Tetragonal Al5N4P from first principles

The starting structure is that of AlN (F-43m), with 1/5 of the N replaced by P in one ordered arrangement.

How was it computed?
r2SCAN: meta-GGA DFT (VASP), gave the structure
PBEsol: plane-wave DFT (VASP), relaxed for itself
MACE-MPA-0: machine-learned potential, relaxed for itself
vdW-DF2: plane-wave DFT (VASP), relaxed for itself

Computing times, on virtual CPUs of a shared Intel Xeon server
Method | k-points | One run
r2SCAN (VASP) | 10×10×10 | 3.2 min on 2 CPUs
PBEsol (VASP) | 10×10×10 | 2.4 min on 1 CPU
vdW-DF2 (VASP) | 10×10×10 | 2.3 min on 2 CPUs
MS2 (VASP) | 10×10×10 | 8.2 min on 1 CPU
MACE-MPA-0 | n/a | under 1 s on 1 CPU
One run is the wall time to compute the 10-atom cell from scratch, at fixed geometry with those k-points, plus any analysis of its bands, orbitals and charges, which differs between methods.

The formation energy's elemental references include orthorhombic P. vdW-DF2 is the second nonlocal van der Waals functional, made for molecules. The density of states is a broadened average over interpolated bands, and can be 20% or more from the value at the Fermi level itself.

Where are the atoms?
The crystal is tetragonal (I-4m2). Its primitive cell in POSCAR format:
Al5N4P
1.0
0 -3.2523 0
-3.2523 0 0
1.6261 -1.6261 -11.3324
N Al P
4 5 1
Direct
0.3649 0.1351 0.2703
0.1351 0.3649 0.7297
0.5451 0.9549 0.9099
0.9549 0.5451 0.0901
0.9099 0.0901 0.1802
0.3186 0.6814 0.3629
0.6814 0.3186 0.6371
0.0901 0.9099 0.8198
0.5 0.5 0
0.75 0.75 0.5

What does the calculation predict?
Property | Method and value
Formation energy (eV/atom) | r2SCAN gives −1.299, PBEsol gives −1.152, MACE-MPA-0 gives −1.195, vdW-DF2 gives −1.299
Volume per atom (Å³) | r2SCAN gives 11.99, PBEsol gives 12.02, MACE-MPA-0 gives 12.33, vdW-DF2 gives 12.64
Bulk modulus (GPa) | MACE-MPA-0 gives 163
Density of states at E_F (states/eV per atom) | r2SCAN gives 0.05, PBEsol gives 0.09, vdW-DF2 gives 0.03

It has no band gap in r2SCAN.

What is known of its stability?
At 0 K, MACE-MPA-0 finds no imaginary vibration in a supercell of 40 atoms.